Cd4Zn3S6Se (R3m)

The starting structure is that of CdS (F-43m), with 3/7 of the Cd replaced by Zn and 1/7 of the S replaced by Se in one ordered arrangement.

Method
HSE06: hybrid DFT (VASP), gave the structure
r2SCAN: meta-GGA DFT (VASP), relaxed for itself
PET-OMat-S+D3(BJ): machine-learned potential, relaxed for itself

Computing times, on virtual CPUs of a shared Intel Xeon server
Method | k-points | One run
HSE06 (VASP) | 3×3×3 | 12 min on 16 CPUs
r2SCAN (VASP) | 7×7×7 | 3.7 min on 16 CPUs
OFR2 (VASP) | 7×7×7 | 3.8 min on 8 CPUs
PET-OMat-S+D3(BJ) | n/a | under 1 s on 1 CPU
One run is the wall time to compute the 14-atom cell from scratch, at fixed geometry with those k-points, plus any analysis of its bands, orbitals and charges, which differs between methods. Semilocal runs correct the energies, forces and stresses of HSE06 (VASP) for a coarse k-mesh, and a single run's time leaves them out.

The formation energy's elemental references include the S8 molecule. The HSE06 k-mesh is coarse, which can put its gap about 0.1 eV off.

Properties
Band gap (eV): HSE06 gives 1.75, r2SCAN gives 1.18
Formation energy (eV/atom): HSE06 gives −0.788, r2SCAN gives −0.820, PET-OMat-S+D3(BJ) gives −0.702
Volume per atom (Å³): HSE06 gives 23.53, r2SCAN gives 23.28, PET-OMat-S+D3(BJ) gives 23.09
Bulk modulus (GPa): PET-OMat-S+D3(BJ) gives 62

In HSE06 the gap is direct; the valence edge is mainly Se p; the conduction edge is mainly S s, Cd s and Zn s. PBEsol in the program VASP disagrees on the band gap, giving 0.65 eV.

Stability
At 0 K, PET-OMat-S+D3(BJ) finds no imaginary vibration in a supercell of 56 atoms.

Structure
The crystal is trigonal (R3m). Its primitive cell in POSCAR format:
Cd4Zn3S6Se
1.0
-2.017 3.4936 0
2.017 3.4936 0
-2.017 -1.1645 -23.3771
S Zn Se Cd
6 3 1 4
Direct
0.9668 0.0665 0.0997
0.2503 0.4995 0.2492
0.5336 0.9329 0.3994
0.1031 0.7939 0.6908
0.393 0.2141 0.8211
0.6831 0.6338 0.9507
0.857 0.2859 0.4289
0.4264 0.1472 0.7207
0.7165 0.567 0.8506
0.822 0.3559 0.5339
0.0029 0.9942 0.9913
0.2864 0.4272 0.1408
0.5698 0.8603 0.2905
0.1392 0.7216 0.5824